Crystal record: W2AlN3 (P3m1)

This crystal was built from W2MoN3 (P3m1; itself made from WN by substitution) by replacing Mo by Al.

VASP relaxed the cell in PBE, with PBE PAW potentials (N, Al, W_sv), a 520 eV cutoff, Gaussian smearing of 0.1 eV. A copy was also relaxed with the machine-learned potential PET-OMAD-S.

Computing times, on virtual CPUs of a shared Intel Xeon (Granite Rapids) server
Method | k-points | One run
PBE (VASP) | 12×12×2 | not given
r2SCAN+D3(BJ)+SOC (our DFT code) | 12×12×2 | 15 min on 1 CPU
PET-OMAD-S | n/a | under 1 s on 1 CPU
One run is the wall time to compute the 12-atom cell from scratch, at fixed geometry with those k-points, plus any analysis of its bands, orbitals and charges, which differs between methods.

The density of states is a broadened average over interpolated bands, and can be 20% or more from the value at the Fermi level itself.

Formation energy (eV/atom): PBE gives −0.444, PET-OMAD-S gives −0.590
Volume per atom (Å³): PBE gives 11.50, PET-OMAD-S gives 11.21
Bulk modulus (GPa): PET-OMAD-S gives 255
Density of states within 0.4 eV of E_F (states/eV per atom): PBE gives 0.55

It has no band gap in PBE, and the states at the Fermi level are mainly W d and N p.

At 0 K, PET-OMAD-S finds no imaginary vibration in a supercell of 48 atoms.

The crystal is trigonal (P3m1). Its primitive cell in POSCAR format:
W2AlN3
1.0
2.9791 0 0
-1.4896 2.58 0
0 0 17.9561
N Al W
6 2 4
Direct
0.6667 0.3333 0.0127
0 0 0.1902
0.6667 0.3333 0.3317
0 0 0.5154
0.6667 0.3333 0.6575
0 0 0.8385
0 0 0.2962
0 0 0.6197
0.6667 0.3333 0.1232
0.6667 0.3333 0.4463
0.6667 0.3333 0.771
0 0 0.9476